Relaxed structures: Hf12ZrAl3

One point defect at a time was put into Hf12ZrAl3: Hf-on-Al antisite (site 2 of 2); Al-on-Hf antisite (site 4 of 5); C interstitial. The perfect cell has 32 atoms. Its lattice was held, and the atoms relaxed.

Hf12ZrAl3 (P4/mmm), relaxed in r2SCAN:
{"group": "P4/mmm", "cell": {"a": 4.364, "c": 17.504}, "sites": [["Al", "1d", 0.5, 0.5, 0.5], ["Al", "2h", 0.5, 0.5, 0.2539], ["Hf", "1a", 0, 0, 0], ["Hf", "1b", 0, 0, 0.5], ["Hf", "2g", 0, 0, 0.2564], ["Hf", "4i", 0, 0.5, 0.1311], ["Hf", "4i", 0, 0.5, 0.3778], ["Zr", "1c", 0.5, 0.5, 0]]}

Hf12ZrAl3 (P4/mmm), relaxed in PBEsol:
{"group": "P4/mmm", "cell": {"a": 4.313, "c": 17.394}, "sites": [["Al", "1d", 0.5, 0.5, 0.5], ["Al", "2h", 0.5, 0.5, 0.2537], ["Hf", "1a", 0, 0, 0], ["Hf", "1b", 0, 0, 0.5], ["Hf", "2g", 0, 0, 0.2556], ["Hf", "4i", 0, 0.5, 0.1306], ["Hf", "4i", 0, 0.5, 0.3777], ["Zr", "1c", 0.5, 0.5, 0]]}

A neutral Hf-on-Al antisite (site 2 of 2) in Hf12ZrAl3 (P4/mmm), 32-atom cell, relaxed in r2SCAN:
{"group": "I4mm", "cell": {"a": 6.171, "c": 35.009}, "sites": [["Al", "2a", 0, 0, 0.2499], ["Al", "2a", 0, 0, 0.373], ["Al", "2a", 0, 0, 0.6275], ["Al", "2a", 0, 0, 0.7511], ["Al", "2a", 0, 0, 0.873], ["Hf", "2a", 0, 0, 0.1266], ["Hf", "4b", 0, 0.5, 0.1282], ["Hf", "4b", 0, 0.5, 0.2512], ["Hf", "4b", 0, 0.5, 0.3719], ["Hf", "4b", 0, 0.5, 0.4989], ["Hf", "8c", 0.247, 0.247, 0.5647], ["Hf", "8c", 0.2476, 0.2476, 0.6899], ["Hf", "8c", 0.2494, 0.2494, 0.9338], ["Hf", "8c", 0.2495, 0.2495, 0.3115], ["Zr", "2a", 0, 0, 0.0007], ["Zr", "2a", 0, 0, 0.4978]]}

A neutral Hf-on-Al antisite (site 2 of 2) in Hf12ZrAl3 (P4/mmm), 32-atom cell, relaxed in PBEsol:
{"group": "I4mm", "cell": {"a": 6.099, "c": 34.787}, "sites": [["Al", "2a", 0, 0, 0.2499], ["Al", "2a", 0, 0, 0.3731], ["Al", "2a", 0, 0, 0.6274], ["Al", "2a", 0, 0, 0.7509], ["Al", "2a", 0, 0, 0.873], ["Hf", "2a", 0, 0, 0.1258], ["Hf", "4b", 0, 0.5, 0.1277], ["Hf", "4b", 0, 0.5, 0.251], ["Hf", "4b", 0, 0.5, 0.3724], ["Hf", "4b", 0, 0.5, 0.499], ["Hf", "8c", 0.246, 0.246, 0.5646], ["Hf", "8c", 0.2477, 0.2477, 0.6898], ["Hf", "8c", 0.2491, 0.2491, 0.934], ["Hf", "8c", 0.2494, 0.2494, 0.3115], ["Zr", "2a", 0, 0, 0.0011], ["Zr", "2a", 0, 0, 0.4984]]}

A neutral Al-on-Hf antisite (site 4 of 5) in Hf12ZrAl3 (P4/mmm), 32-atom cell, relaxed in r2SCAN:
32
Lattice="-4.3637 4.3637 0 -4.3637 -4.3637 0 4.3637 0 17.5044" pbc="T T T"
Zr -6.519 2.182 0.022
Zr -2.208 2.182 0.022
Hf -4.364 -4.285 0.078
Hf -4.364 -0.079 0.078
Al -4.364 -2.182 2.227
Hf -6.546 0 2.298
Hf -2.182 0 2.298
Hf -4.364 2.182 2.313
Al -2.174 -2.182 4.42
Hf -4.364 -0.007 4.435
Hf 0 0.007 4.435
Al -2.189 2.182 4.42
Hf -4.364 -2.182 6.614
Hf -6.546 0 6.567
Hf -2.182 0 6.567
Hf -4.364 2.182 6.593
Al -2.179 -2.182 8.736
Hf -4.364 -0.004 8.745
Hf 0 0.004 8.745
Al -2.184 2.182 8.736
Hf 0 -2.182 10.884
Hf -2.182 0 10.893
Hf 2.182 0 10.893
Hf 0 2.182 10.887
Hf -4.364 -0.012 13.036
Hf 0 0.012 13.036
Al -2.181 -2.182 13.077
Al -2.183 2.182 13.077
Hf 0 -2.182 15.229
Hf -2.182 0 15.222
Hf 2.182 0 15.222
Hf 0 2.182 15.254

A neutral Al-on-Hf antisite (site 4 of 5) in Hf12ZrAl3 (P4/mmm), 32-atom cell, relaxed in PBEsol:
32
Lattice="-4.3128 4.3128 0 -4.3128 -4.3128 0 4.3128 0 17.3937" pbc="T T T"
Zr -6.446 2.156 0.02
Zr -2.179 2.156 0.02
Hf -4.313 -4.233 0.077
Hf -4.313 -0.08 0.077
Al -4.313 -2.156 2.215
Hf -6.469 0 2.277
Hf -2.156 0 2.277
Hf -4.313 2.156 2.295
Al -2.157 -2.156 4.389
Hf -4.313 0.004 4.396
Hf 0 -0.004 4.396
Al -2.156 2.156 4.389
Hf -6.469 0 6.525
Hf -2.156 0 6.525
Hf -4.313 -2.156 6.575
Hf -4.313 2.156 6.552
Al -2.152 -2.156 8.682
Hf -4.313 -0.005 8.689
Hf 0 0.005 8.689
Al -2.16 2.156 8.682
Hf 0 -2.156 10.817
Hf -2.156 0 10.826
Hf 2.156 0 10.826
Hf 0 2.156 10.817
Al -2.154 -2.156 12.996
Hf -4.313 -0.012 12.966
Hf 0 0.012 12.966
Al -2.159 2.156 12.996
Hf 0 -2.156 15.141
Hf -2.156 0 15.131
Hf 2.156 0 15.131
Hf 0 2.156 15.154

A neutral C interstitial in Hf12ZrAl3 (P4/mmm), 32-atom cell, relaxed in r2SCAN:
{"group": "I4mm", "cell": {"a": 6.171, "c": 35.009}, "sites": [["Al", "2a", 0, 0, 0.1266], ["Al", "2a", 0, 0, 0.2501], ["Al", "2a", 0, 0, 0.3722], ["Al", "2a", 0, 0, 0.6286], ["Al", "2a", 0, 0, 0.7502], ["Al", "2a", 0, 0, 0.8723], ["C", "2a", 0, 0, 0.0656], ["Hf", "4b", 0, 0.5, 0.1304], ["Hf", "4b", 0, 0.5, 0.2503], ["Hf", "4b", 0, 0.5, 0.3712], ["Hf", "4b", 0, 0.5, 0.4968], ["Hf", "8c", 0.2454, 0.2454, 0.5668], ["Hf", "8c", 0.2493, 0.2493, 0.9334], ["Hf", "8c", 0.2494, 0.2494, 0.1893], ["Hf", "8c", 0.2498, 0.2498, 0.8108], ["Zr", "2a", 0, 0, 0.5], ["Zr", "2a", 0, 0, 0.9993]]}

A neutral C interstitial in Hf12ZrAl3 (P4/mmm), 32-atom cell, relaxed in PBEsol:
{"group": "I4mm", "cell": {"a": 6.099, "c": 34.787}, "sites": [["Al", "2a", 0, 0, 0.1266], ["Al", "2a", 0, 0, 0.25], ["Al", "2a", 0, 0, 0.3723], ["Al", "2a", 0, 0, 0.6285], ["Al", "2a", 0, 0, 0.7501], ["Al", "2a", 0, 0, 0.8724], ["C", "2a", 0, 0, 0.0656], ["Hf", "4b", 0, 0.5, 0.1299], ["Hf", "4b", 0, 0.5, 0.2502], ["Hf", "4b", 0, 0.5, 0.3716], ["Hf", "4b", 0, 0.5, 0.4973], ["Hf", "8c", 0.2447, 0.2447, 0.5668], ["Hf", "8c", 0.2493, 0.2493, 0.1892], ["Hf", "8c", 0.2496, 0.2496, 0.9335], ["Hf", "8c", 0.2496, 0.2496, 0.8107], ["Zr", "2a", 0, 0, 0.4997], ["Zr", "2a", 0, 0, 0.9994]]}
